Relaxed structures: SrCaO2

A uniaxial stress strained SrCaO2 along [0001]. Positive strain is tensile. Indices refer to the conventional cell of the ordered crystal (R-3m). On the cubic axes of the simpler crystal in which Ca and Sr aren't told apart, [0001] is of the type <111>. The atoms and the rest of the lattice relaxed, so that the only stress is the imposed one.

SrCaO2 (R-3m), -2.4% uniaxial strain along [0001], relaxed in PBE:
{"group": "R-3m", "cell": {"a": 3.564, "c": 16.986}, "sites": [["Ca", "3b", 0, 0, 0.5], ["O", "6c", 0, 0, 0.2453], ["Sr", "3a", 0, 0, 0]]}

SrCaO2 (R-3m), -1.2% uniaxial strain along [0001], relaxed in PBE:
{"group": "R-3m", "cell": {"a": 3.554, "c": 17.195}, "sites": [["Ca", "3b", 0, 0, 0.5], ["O", "6c", 0, 0, 0.2453], ["Sr", "3a", 0, 0, 0]]}

SrCaO2 (R-3m), +1.2% uniaxial strain along [0001], relaxed in PBE:
{"group": "R-3m", "cell": {"a": 3.534, "c": 17.613}, "sites": [["Ca", "3b", 0, 0, 0.5], ["O", "6c", 0, 0, 0.2454], ["Sr", "3a", 0, 0, 0]]}

SrCaO2 (R-3m), +2.4% uniaxial strain along [0001], relaxed in PBE:
{"group": "R-3m", "cell": {"a": 3.526, "c": 17.822}, "sites": [["Ca", "3b", 0, 0, 0.5], ["O", "6c", 0, 0, 0.2455], ["Sr", "3a", 0, 0, 0]]}

SrCaO2 (R-3m), +2.4% uniaxial strain along [0001], other dimensions held, relaxed in PBE:
{"group": "R-3m", "cell": {"a": 3.544, "c": 17.822}, "sites": [["Ca", "3b", 0, 0, 0.5], ["O", "6c", 0, 0, 0.2455], ["Sr", "3a", 0, 0, 0]]}
